Relaxed structures: SrAl4

In SrAl4, every Sr atom was replaced by Ba or La. Each began in the structure of SrAl4, and the atoms and the lattice relaxed within its symmetry.

SrAl4 (I4/mmm), relaxed in LDA (GPAW):
{"group": "I4/mmm", "cell": {"a": 4.366, "c": 11.11}, "sites": [["Al", "4d", 0, 0.5, 0.25], ["Al", "4e", 0, 0, 0.3845], ["Sr", "2a", 0, 0, 0]]}

BaAl4 (I4/mmm), relaxed in PBEsol (VASP):
{"group": "I4/mmm", "cell": {"a": 4.51, "c": 11.263}, "sites": [["Al", "4d", 0, 0.5, 0.25], ["Al", "4e", 0, 0, 0.3819], ["Ba", "2a", 0, 0, 0]]}

LaAl4 (I4/mmm), relaxed in PBEsol (VASP):
{"group": "I4/mmm", "cell": {"a": 4.282, "c": 11.316}, "sites": [["Al", "4d", 0, 0.5, 0.25], ["Al", "4e", 0, 0, 0.3875], ["La", "2a", 0, 0, 0]]}

LaAl4 (I4/mmm), relaxed in LDA (GPAW):
{"group": "I4/mmm", "cell": {"a": 4.254, "c": 11.207}, "sites": [["Al", "4d", 0, 0.5, 0.25], ["Al", "4e", 0, 0, 0.3873], ["La", "2a", 0, 0, 0]]}

LaAl4 (I4/mmm), held on the lattice of SrAl4, relaxed in PBEsol (VASP):
{"group": "I4/mmm", "cell": {"a": 4.406, "c": 11.209}, "sites": [["Al", "4d", 0, 0.5, 0.25], ["Al", "4e", 0, 0, 0.3852], ["La", "2a", 0, 0, 0]]}

LaAl4 (I4/mmm), held on the lattice of SrAl4, relaxed in LDA (GPAW):
{"group": "I4/mmm", "cell": {"a": 4.366, "c": 11.109}, "sites": [["Al", "4d", 0, 0.5, 0.25], ["Al", "4e", 0, 0, 0.3852], ["La", "2a", 0, 0, 0]]}
